Relaxed structures: La2InBi5

In La2InBi5, one In atom in 4 was replaced by Ag, Sn or Hg. All runs used one cell of 32 atoms, in which the atoms and the lattice relaxed.

La2InBi5 (Cmmm), relaxed in r2SCAN:
{"group": "Cmmm", "cell": {"a": 9.671, "b": 9.963, "c": 5.119}, "sites": [["Bi", "2d", 0, 0, 0.5], ["Bi", "4f", 0.25, 0.25, 0.5], ["Bi", "4g", 0.2328, 0.5, 0], ["In", "2c", 0, 0.5, 0.5], ["La", "4i", 0, 0.2346, 0]]}

La2InBi5 (Cmmm), relaxed in PBEsol:
{"group": "Cmmm", "cell": {"a": 9.587, "b": 9.827, "c": 5.006}, "sites": [["Bi", "2d", 0, 0, 0.5], ["Bi", "4f", 0.25, 0.25, 0.5], ["Bi", "4g", 0.2408, 0.5, 0], ["In", "2c", 0, 0.5, 0.5], ["La", "4i", 0, 0.2431, 0]]}

La2InBi5 (Cmmm), relaxed in HSE06:
{"group": "Cmmm", "cell": {"a": 9.685, "b": 9.886, "c": 5.094}, "sites": [["Bi", "2d", 0, 0, 0.5], ["Bi", "4f", 0.25, 0.25, 0.5], ["Bi", "4g", 0.2358, 0.5, 0], ["In", "2c", 0, 0.5, 0.5], ["La", "4i", 0, 0.2364, 0]]}

Ag substituting for In in La2InBi5 (Cmmm), 1 in 4, relaxed in r2SCAN:
{"group": "Fmmm", "cell": {"a": 10.201, "b": 18.908, "c": 20.308}, "sites": [["Ag", "4a", 0, 0, 0], ["Bi", "8h", 0, 0.2467, 0.5], ["Bi", "8i", 0, 0, 0.2489], ["Bi", "16k", 0.25, 0.1357, 0.25], ["Bi", "16m", 0, 0.1218, 0.1198], ["Bi", "16m", 0, 0.1251, 0.3766], ["Bi", "16o", 0.2408, 0.1122, 0], ["In", "4b", 0, 0, 0.5], ["In", "8c", 0, 0.25, 0.25], ["La", "16j", 0.25, 0.25, 0.1163], ["La", "16n", 0.2475, 0, 0.3635]]}

Ag substituting for In in La2InBi5 (Cmmm), 1 in 4, relaxed in PBEsol:
{"group": "Fmmm", "cell": {"a": 9.986, "b": 18.829, "c": 19.901}, "sites": [["Ag", "4a", 0, 0, 0], ["Bi", "8h", 0, 0.2471, 0.5], ["Bi", "8i", 0, 0, 0.2494], ["Bi", "16k", 0.25, 0.1323, 0.25], ["Bi", "16m", 0, 0.122, 0.1211], ["Bi", "16m", 0, 0.125, 0.376], ["Bi", "16o", 0.2418, 0.115, 0], ["In", "4b", 0, 0, 0.5], ["In", "8c", 0, 0.25, 0.25], ["La", "16j", 0.25, 0.25, 0.1194], ["La", "16n", 0.2477, 0, 0.3674]]}

Ag substituting for In in La2InBi5 (Cmmm), 1 in 4, relaxed in HSE06:
{"group": "Fmmm", "cell": {"a": 10.268, "b": 18.868, "c": 19.991}, "sites": [["Ag", "4a", 0, 0, 0], ["Bi", "8h", 0, 0.2477, 0.5], ["Bi", "8i", 0, 0, 0.2484], ["Bi", "16k", 0.25, 0.1344, 0.25], ["Bi", "16m", 0, 0.1216, 0.1197], ["Bi", "16m", 0, 0.125, 0.3762], ["Bi", "16o", 0.2425, 0.114, 0], ["In", "4b", 0, 0, 0.5], ["In", "8c", 0, 0.25, 0.25], ["La", "16j", 0.25, 0.25, 0.1178], ["La", "16n", 0.2468, 0, 0.3636]]}

Sn substituting for In in La2InBi5 (Cmmm), 1 in 4, relaxed in r2SCAN:
{"group": "Fmmm", "cell": {"a": 10.215, "b": 19.461, "c": 19.851}, "sites": [["Bi", "8h", 0, 0.2492, 0.5], ["Bi", "8i", 0, 0, 0.2506], ["Bi", "16k", 0.25, 0.1323, 0.25], ["Bi", "16m", 0, 0.1245, 0.3749], ["Bi", "16m", 0, 0.1261, 0.1259], ["Bi", "16o", 0.2495, 0.1181, 0], ["In", "4b", 0, 0, 0.5], ["In", "8c", 0, 0.25, 0.25], ["La", "16j", 0.25, 0.25, 0.1185], ["La", "16n", 0.2468, 0, 0.1308], ["Sn", "4a", 0, 0, 0]]}

Sn substituting for In in La2InBi5 (Cmmm), 1 in 4, relaxed in PBEsol:
{"group": "Fmmm", "cell": {"a": 10.012, "b": 19.248, "c": 19.588}, "sites": [["Bi", "8h", 0, 0.2495, 0], ["Bi", "8i", 0, 0, 0.2496], ["Bi", "16k", 0.25, 0.1292, 0.25], ["Bi", "16m", 0, 0.1246, 0.125], ["Bi", "16m", 0, 0.1258, 0.3744], ["Bi", "16o", 0.2498, 0.1211, 0.5], ["In", "4a", 0, 0, 0], ["In", "8c", 0, 0.25, 0.25], ["La", "16j", 0.25, 0.25, 0.1216], ["La", "16n", 0.2471, 0, 0.3725], ["Sn", "4b", 0, 0, 0.5]]}

Sn substituting for In in La2InBi5 (Cmmm), 1 in 4, relaxed in HSE06:
{"group": "Fmmm", "cell": {"a": 10.165, "b": 19.473, "c": 19.711}, "sites": [["Bi", "8h", 0, 0.2493, 0.5], ["Bi", "8i", 0, 0, 0.2506], ["Bi", "16k", 0.25, 0.131, 0.25], ["Bi", "16m", 0, 0.1246, 0.3751], ["Bi", "16m", 0, 0.1258, 0.1256], ["Bi", "16o", 0.2493, 0.1192, 0], ["In", "4b", 0, 0, 0.5], ["In", "8c", 0, 0.25, 0.25], ["La", "16j", 0.25, 0.25, 0.1194], ["La", "16n", 0.2471, 0, 0.1303], ["Sn", "4a", 0, 0, 0]]}

Hg substituting for In in La2InBi5 (Cmmm), 1 in 4, relaxed in r2SCAN:
{"group": "Fmmm", "cell": {"a": 10.164, "b": 19.32, "c": 20.045}, "sites": [["Bi", "8h", 0, 0.2495, 0], ["Bi", "8i", 0, 0, 0.2517], ["Bi", "16k", 0.25, 0.1329, 0.25], ["Bi", "16m", 0, 0.1241, 0.3755], ["Bi", "16m", 0, 0.126, 0.1255], ["Bi", "16o", 0.2498, 0.1178, 0], ["Hg", "4a", 0, 0, 0], ["In", "4b", 0, 0, 0.5], ["In", "8c", 0, 0.25, 0.25], ["La", "16j", 0.25, 0.25, 0.1185], ["La", "16n", 0.2464, 0, 0.1316]]}

Hg substituting for In in La2InBi5 (Cmmm), 1 in 4, relaxed in PBEsol:
{"group": "Fmmm", "cell": {"a": 9.963, "b": 19.129, "c": 19.743}, "sites": [["Bi", "8h", 0, 0.2496, 0.5], ["Bi", "8i", 0, 0, 0.2509], ["Bi", "16k", 0.25, 0.1297, 0.25], ["Bi", "16m", 0, 0.1245, 0.3753], ["Bi", "16m", 0, 0.1252, 0.1249], ["Bi", "16o", 0.249, 0.1205, 0], ["Hg", "4a", 0, 0, 0], ["In", "4b", 0, 0, 0.5], ["In", "8c", 0, 0.25, 0.25], ["La", "16j", 0.25, 0.25, 0.1218], ["La", "16n", 0.2478, 0, 0.1282]]}

Hg substituting for In in La2InBi5 (Cmmm), 1 in 4, relaxed in HSE06:
{"group": "Fmmm", "cell": {"a": 10.171, "b": 19.264, "c": 19.852}, "sites": [["Bi", "8h", 0, 0.2498, 0], ["Bi", "8i", 0, 0, 0.2515], ["Bi", "16k", 0.25, 0.1321, 0.25], ["Bi", "16m", 0, 0.1242, 0.3755], ["Bi", "16m", 0, 0.1256, 0.125], ["Bi", "16o", 0.2495, 0.1182, 0], ["Hg", "4a", 0, 0, 0], ["In", "4b", 0, 0, 0.5], ["In", "8c", 0, 0.25, 0.25], ["La", "16j", 0.25, 0.25, 0.1187], ["La", "16n", 0.2467, 0, 0.1315]]}
